Relaxed structures: Ru2Co2NiAl5

Films of Ru2Co2NiAl5 with (11-20) faces were cut to different thicknesses. Each has the bulk's composition, and bare surfaces. Indices refer to the conventional cell of the ordered crystal (R-3m). The in-plane lattice was held at the bulk's, and all atoms relaxed.

Ru2Co2NiAl5 (R-3m), relaxed in r2SCAN:
{"group": "R-3m", "cell": {"a": 4.096, "c": 25.107}, "sites": [["Al", "3b", 0, 0, 0.5], ["Al", "6c", 0, 0, 0.1027], ["Al", "6c", 0, 0, 0.299], ["Co", "6c", 0, 0, 0.1994], ["Ni", "3a", 0, 0, 0], ["Ru", "6c", 0, 0, 0.3999]]}

The (11-20) surface of Ru2Co2NiAl5 (R-3m), 4.1 Å film, spin-polarized, relaxed in PBEsol:
20
Lattice="8.6868 0 0 -1.9276 6.8204 0 0 0 15.046" pbc="T T F"
Al 4.343 0 6.148
Al 5.352 2.78 6.316
Al 1.407 4.04 6.316
Al 0.481 1.37 6.436
Al 6.278 5.451 6.436
Ru 6.715 0.666 6.574
Ni -0.964 3.41 6.574
Ru 0.044 6.154 6.574
Co 3.019 2.092 6.798
Co 3.74 4.728 6.798
Co 4.704 1.318 8.248
Co 2.056 5.503 8.248
Ni 0 0 8.472
Ru 1.008 2.744 8.472
Ru 5.751 4.076 8.472
Al 7.242 2.041 8.61
Al -0.483 4.78 8.61
Al 2.371 0.63 8.73
Al 4.388 6.19 8.73
Al 3.38 3.41 8.898

The (11-20) surface of Ru2Co2NiAl5 (R-3m), 4.1 Å film, spin-polarized, relaxed in r2SCAN (doubtful):
20
Lattice="8.697 0.0003 0 -1.9296 6.8275 0 0 0 15.046" pbc="T T F"
Al 4.348 0 6.132
Al 5.397 2.781 6.324
Al 1.37 4.046 6.324
Al 0.462 1.37 6.462
Al 6.305 5.457 6.462
Ru 6.723 0.645 6.554
Ni -0.965 3.414 6.555
Ru 0.044 6.182 6.554
Co 3.041 2.083 6.774
Co 3.726 4.745 6.774
Co 4.691 1.331 8.272
Co 2.077 5.496 8.272
Ni 0 0 8.491
Ru 1.009 2.769 8.492
Ru 5.758 4.059 8.492
Al 7.27 2.044 8.585
Al -0.503 4.784 8.585
Al 2.335 0.633 8.722
Al 4.433 6.195 8.722
Al 3.384 3.414 8.914

The (11-20) surface of Ru2Co2NiAl5 (R-3m), 6.1 Å film, relaxed in PBEsol:
30
Lattice="8.6868 0 0 -1.9276 6.8204 0 0 0 17.0921" pbc="T T F"
Al 0.516 1.398 6.419
Al 6.243 5.422 6.419
Al 4.343 0 6.495
Ru 6.77 0.686 6.516
Al 5.263 2.73 6.462
Al 1.496 4.091 6.462
Ru -0.011 6.134 6.516
Co 2.917 2.051 6.62
Ni -0.964 3.41 6.612
Co 3.842 4.77 6.62
Ni 0 0 8.546
Al 2.458 0.659 8.546
Co 4.829 1.362 8.546
Al 7.213 2.007 8.546
Ru 0.96 2.715 8.546
Al 3.38 3.41 8.546
Ru 5.799 4.105 8.546
Al -0.453 4.813 8.546
Co 1.93 5.459 8.546
Al 4.301 6.161 8.546
Co 2.917 2.051 10.472
Ni -0.964 3.41 10.48
Co 3.842 4.77 10.472
Al 4.343 0 10.597
Ru 6.77 0.686 10.576
Al 5.263 2.73 10.63
Al 1.496 4.091 10.63
Ru -0.011 6.134 10.576
Al 0.516 1.398 10.673
Al 6.243 5.422 10.673

The (11-20) surface of Ru2Co2NiAl5 (R-3m), 6.1 Å film, relaxed in r2SCAN:
30
Lattice="8.697 0.0003 0 -1.9296 6.8275 0 0 0 17.0921" pbc="T T F"
Al 0.52 1.4 6.429
Al 6.247 5.428 6.429
Al 4.348 0 6.503
Ru 6.778 0.687 6.51
Al 5.272 2.733 6.472
Al 1.495 4.095 6.472
Ru -0.01 6.14 6.51
Co 2.924 2.058 6.613
Ni -0.965 3.414 6.605
Co 3.843 4.77 6.613
Ni 0 0 8.546
Al 2.459 0.662 8.546
Co 4.83 1.36 8.546
Al 7.219 2.007 8.546
Ru 0.962 2.72 8.546
Al 3.384 3.414 8.546
Ru 5.805 4.108 8.546
Al -0.452 4.821 8.546
Co 1.937 5.468 8.546
Al 4.308 6.165 8.546
Co 2.924 2.058 10.479
Ni -0.965 3.414 10.487
Co 3.843 4.77 10.479
Al 4.348 0 10.589
Ru 6.778 0.687 10.582
Al 5.272 2.733 10.62
Al 1.495 4.095 10.62
Ru -0.01 6.14 10.582
Al 0.52 1.4 10.663
Al 6.247 5.428 10.663

The (11-20) surface of Ru2Co2NiAl5 (R-3m), 8.2 Å film, relaxed in PBEsol:
40
Lattice="8.6868 0 0 -1.9276 6.8204 0 0 0 19.1381" pbc="T T F"
Al 0.51 1.392 6.38
Al 5.254 2.723 6.434
Al 1.505 4.098 6.434
Al 6.249 5.428 6.38
Al 4.343 0 6.492
Ru 6.765 0.685 6.533
Ru -0.005 6.136 6.533
Co 2.907 2.056 6.625
Ni -0.964 3.41 6.597
Co 3.852 4.764 6.625
Ni 0 0 8.549
Al 7.213 2.024 8.549
Ru 0.958 2.718 8.527
Ru 5.801 4.102 8.527
Al -0.454 4.797 8.549
Al 2.464 0.673 8.555
Co 4.819 1.367 8.567
Al 3.38 3.41 8.574
Co 1.94 5.453 8.567
Al 4.295 6.148 8.555
Al 4.343 0 10.564
Ru 6.765 0.692 10.611
Al 0.51 1.386 10.589
Co 2.904 2.043 10.571
Al 5.259 2.737 10.583
Ni -0.964 3.41 10.589
Al 1.5 4.083 10.583
Co 3.855 4.778 10.571
Al 6.249 5.434 10.589
Ru -0.006 6.128 10.611
Ni 0 0 12.541
Co 4.816 1.354 12.513
Co 1.944 5.467 12.513
Ru 0.958 2.726 12.605
Al 3.38 3.41 12.646
Ru 5.801 4.095 12.605
Al 2.469 0.687 12.704
Al 4.29 6.133 12.704
Al 7.213 2.018 12.758
Al -0.454 4.803 12.758

The (11-20) surface of Ru2Co2NiAl5 (R-3m), 8.2 Å film, relaxed in r2SCAN:
40
Lattice="8.697 0.0003 0 -1.9296 6.8275 0 0 0 19.1381" pbc="T T F"
Al 0.514 1.393 6.411
Al 6.253 5.435 6.411
Al 4.348 0 6.506
Ru 6.77 0.688 6.517
Al 5.263 2.73 6.461
Al 1.505 4.098 6.461
Ru -0.003 6.14 6.517
Co 2.916 2.062 6.609
Ni -0.965 3.414 6.578
Co 3.851 4.766 6.609
Al 2.465 0.678 8.537
Al 7.221 2.026 8.531
Ru 0.958 2.725 8.547
Ru 5.809 4.103 8.547
Al -0.454 4.802 8.531
Al 4.303 6.15 8.537
Ni 0 0 8.552
Co 4.82 1.366 8.573
Al 3.384 3.414 8.559
Co 1.947 5.461 8.573
Al 4.348 0 10.58
Ru 6.774 0.689 10.591
Al 0.511 1.388 10.607
Co 2.912 2.048 10.565
Al 5.267 2.736 10.601
Ni -0.965 3.414 10.586
Al 1.5 4.092 10.601
Co 3.855 4.78 10.565
Al 6.257 5.44 10.607
Ru -0.006 6.139 10.591
Co 4.816 1.352 12.529
Co 1.952 5.475 12.529
Ni 0 0 12.56
Ru 0.962 2.726 12.621
Al 3.384 3.414 12.632
Ru 5.805 4.102 12.621
Al 2.469 0.684 12.678
Al 7.218 2.021 12.727
Al -0.45 4.806 12.727
Al 4.298 6.144 12.678
